Computed properties of CaPtSn (P-62m)

The starting structure is a calculated one from the Open Quantum Materials Database.

Our DFT code relaxed the cell in r2SCAN, with our DFT code's soft PAW datasets, plane waves to 500 eV, Gaussian smearing of 0.1 eV. That geometry also served for the hybrid HSE06 (our DFT code). A copy was also relaxed with PBEsol (our DFT code) and the machine-learned potential PET-OMat-S.

Computing times, on virtual CPUs of a shared AMD EPYC server
Method | k-points | One run
r2SCAN (our DFT code) | 5×5×8 | 55 s on 1 CPU
r2SCAN (VASP) | 5×5×8 | not given
PBEsol (our DFT code) | 5×5×8 | 46 s on 1 CPU
r2SCAN+SOC (our DFT code) | 5×5×8 | 81 s on 2 CPUs
HSE06 (our DFT code) | 5×5×8 | 63 s on 8 CPUs
HSE12s (our DFT code) | 5×5×8 | 52 s on 8 CPUs
PET-OMat-S | n/a | under 1 s on 1 CPU
One run is the wall time to compute the 9-atom cell from scratch, at fixed geometry with those k-points, plus any analysis of its bands, orbitals and charges, which differs between methods.

HSE06 tends to make a metal's bands too wide and its moments too large, so a GGA is often nearer to measurement. The density of states is a broadened average over interpolated bands, and can be 20% or more from the value at the Fermi level itself.

The crystal is hexagonal, P-62m (No. 189), with a = 7.402 Å, c = 4.186 Å. Its sites are Ca 3f (0, 0.5913, 0); Sn 3g (0, 0.2553, 1/2); Pt 1a (0, 0, 0), 2d (1/3, 2/3, 1/2).

Property | Method and value
Formation energy (eV/atom) | r2SCAN gives −0.961, PBEsol gives −0.909, PET-OMat-S gives −0.898
Volume per atom (Å³) | r2SCAN gives 22.07, PBEsol gives 21.58, PET-OMat-S gives 22.64
Bulk modulus (GPa) | PBEsol gives 91, PET-OMat-S gives 78
Density of states at E_F (states/eV per atom) | r2SCAN gives 0.39, HSE06 gives 0.32, PBEsol gives 0.44
Highest phonon at Γ (cm⁻¹) | PBEsol gives 214, PET-OMat-S gives 205

It has no band gap in r2SCAN. It has none in HSE06 or HSE12s either.

At 0 K, PBEsol finds no imaginary vibration at the zone centre.